Relaxed structures: Hg3SeTe2

In Hg3SeTe2, a fraction x of the Hg atoms was replaced by Cd. Every composition used one cell of 12 atoms with 6 of these sites, and the atoms and the lattice relaxed.

Hg3SeTe2 (I-4m2), relaxed in SG4 (VASP):
{"group": "I-4m2", "cell": {"a": 4.528, "c": 19.112}, "sites": [["Hg", "2a", 0, 0, 0], ["Hg", "4e", 0, 0, 0.3264], ["Se", "2d", 0, 0.5, 0.75], ["Te", "4f", 0, 0.5, 0.0869]]}

Hg3SeTe2 (I-4m2), relaxed in r2SCAN+D3(BJ)-ATM (our DFT code):
{"group": "I-4m2", "cell": {"a": 4.546, "c": 19.157}, "sites": [["Hg", "2a", 0, 0, 0], ["Hg", "4e", 0, 0, 0.3262], ["Se", "2c", 0, 0.5, 0.25], ["Te", "4f", 0, 0.5, 0.5871]]}

CdHg5Se2Te4 (C2), relaxed in PBEsol (our DFT code):
{"group": "C2", "cell": {"a": 6.389, "b": 19.077, "c": 6.39, "beta": 90.01}, "sites": [["Cd", "2b", 0, 0.8227, 0.5], ["Hg", "2a", 0, 0.0001, 0], ["Hg", "2a", 0, 0.3293, 0], ["Hg", "2a", 0, 0.6744, 0], ["Hg", "2b", 0, 0.1734, 0.5], ["Hg", "2b", 0, 0.4997, 0.5], ["Se", "4c", 0.2483, 0.2505, 0.7509], ["Te", "4c", 0.246, 0.9127, 0.7464], ["Te", "4c", 0.2491, 0.587, 0.7504]]}

CdHg5Se2Te4 (C2), relaxed in r2SCAN+D3(BJ)-ATM (our DFT code):
{"group": "C2", "cell": {"a": 6.422, "b": 19.145, "c": 6.423, "beta": 90.03}, "sites": [["Cd", "2b", 0, 0.1782, 0.5], ["Hg", "2a", 0, 0.3249, 0], ["Hg", "2a", 0, 0.6699, 0], ["Hg", "2a", 0, 0.9997, 0], ["Hg", "2b", 0, 0.5005, 0.5], ["Hg", "2b", 0, 0.827, 0.5], ["Se", "4c", 0.2475, 0.7495, 0.2491], ["Te", "4c", 0.245, 0.0875, 0.2542], ["Te", "4c", 0.2484, 0.4129, 0.2493]]}

Cd3Hg3Se2Te4 (C222), relaxed in PBEsol (our DFT code):
{"group": "C222", "cell": {"a": 6.378, "b": 19.07, "c": 6.376}, "sites": [["Cd", "2a", 0, 0, 0], ["Cd", "4h", 0, 0.177, 0.5], ["Hg", "2c", 0, 0.5, 0.5], ["Hg", "4g", 0, 0.3288, 0], ["Se", "4k", 0.25, 0.25, 0.7516], ["Te", "8l", 0.2461, 0.0872, 0.2529]]}

Cd3Hg3Se2Te4 (C222), relaxed in SG4 (VASP):
{"group": "C222", "cell": {"a": 6.384, "b": 19.089, "c": 6.381}, "sites": [["Cd", "2a", 0, 0, 0], ["Cd", "4h", 0, 0.1772, 0.5], ["Hg", "2c", 0, 0.5, 0.5], ["Hg", "4g", 0, 0.3292, 0], ["Se", "4k", 0.25, 0.25, 0.7525], ["Te", "8l", 0.246, 0.0871, 0.2533]]}

Cd3Hg3Se2Te4 (C222), relaxed in r2SCAN+D3(BJ)-ATM (our DFT code):
{"group": "C222", "cell": {"a": 6.412, "b": 19.118, "c": 6.414}, "sites": [["Cd", "2a", 0, 0, 0], ["Cd", "4h", 0, 0.1778, 0.5], ["Hg", "2c", 0, 0.5, 0.5], ["Hg", "4g", 0, 0.3295, 0], ["Se", "4k", 0.25, 0.25, 0.7522], ["Te", "8l", 0.2455, 0.0873, 0.2535]]}

Cd3Hg3Se2Te4 (C222), relaxed in PBEsol+D3(BJ) (SIESTA):
{"group": "C222", "cell": {"a": 6.339, "b": 18.928, "c": 6.319}, "sites": [["Cd", "2a", 0, 0, 0], ["Cd", "4h", 0, 0.1778, 0.5], ["Hg", "2c", 0, 0.5, 0.5], ["Hg", "4g", 0, 0.3289, 0], ["Se", "4k", 0.25, 0.25, 0.7536], ["Te", "8l", 0.2454, 0.0873, 0.2537]]}

Cd5HgSe2Te4 (C2), relaxed in PBEsol (our DFT code):
{"group": "C2", "cell": {"a": 6.371, "b": 19.008, "c": 6.371, "beta": 90.01}, "sites": [["Cd", "2a", 0, 0, 0], ["Cd", "2a", 0, 0.3225, 0], ["Cd", "2a", 0, 0.6742, 0], ["Cd", "2b", 0, 0.1747, 0.5], ["Cd", "2b", 0, 0.5003, 0.5], ["Hg", "2b", 0, 0.8294, 0.5], ["Se", "4c", 0.2487, 0.7493, 0.2508], ["Te", "4c", 0.2456, 0.4129, 0.2459], ["Te", "4c", 0.2493, 0.0872, 0.2501]]}

Cd5HgSe2Te4 (C2), relaxed in r2SCAN+D3(BJ)-ATM (our DFT code):
{"group": "C2", "cell": {"a": 6.407, "b": 19.081, "c": 6.407, "beta": 90.0}, "sites": [["Cd", "2a", 0, 0.3216, 0], ["Cd", "2a", 0, 0.6744, 0], ["Cd", "2a", 0, 0, 0], ["Cd", "2b", 0, 0.1751, 0.5], ["Cd", "2b", 0, 0.5003, 0.5], ["Hg", "2b", 0, 0.83, 0.5], ["Se", "4c", 0.2484, 0.7493, 0.251], ["Te", "4c", 0.2449, 0.4127, 0.2454], ["Te", "4c", 0.2492, 0.0873, 0.2502]]}

Cd3SeTe2 (I-4m2), relaxed in r2SCAN (our DFT code):
{"group": "I-4m2", "cell": {"a": 4.546, "c": 19.169}, "sites": [["Cd", "2a", 0, 0, 0], ["Cd", "4e", 0, 0, 0.3252], ["Se", "2c", 0, 0.5, 0.25], ["Te", "4f", 0, 0.5, 0.5875]]}

Cd3SeTe2 (started in I-4m2), relaxed in SG4 (VASP):
{"group": "F222", "cell": {"a": 6.37, "b": 6.372, "c": 19.009}, "sites": [["Cd", "4a", 0, 0, 0], ["Cd", "8g", 0, 0, 0.3254], ["Se", "4d", 0.25, 0.25, 0.75], ["Te", "8h", 0.25, 0.25, 0.0874]]}

Cd3SeTe2 (I-4m2), relaxed in r2SCAN+D3(BJ)-ATM (our DFT code):
{"group": "I-4m2", "cell": {"a": 4.526, "c": 19.071}, "sites": [["Cd", "2a", 0, 0, 0], ["Cd", "4e", 0, 0, 0.3251], ["Se", "2c", 0, 0.5, 0.25], ["Te", "4f", 0, 0.5, 0.5876]]}
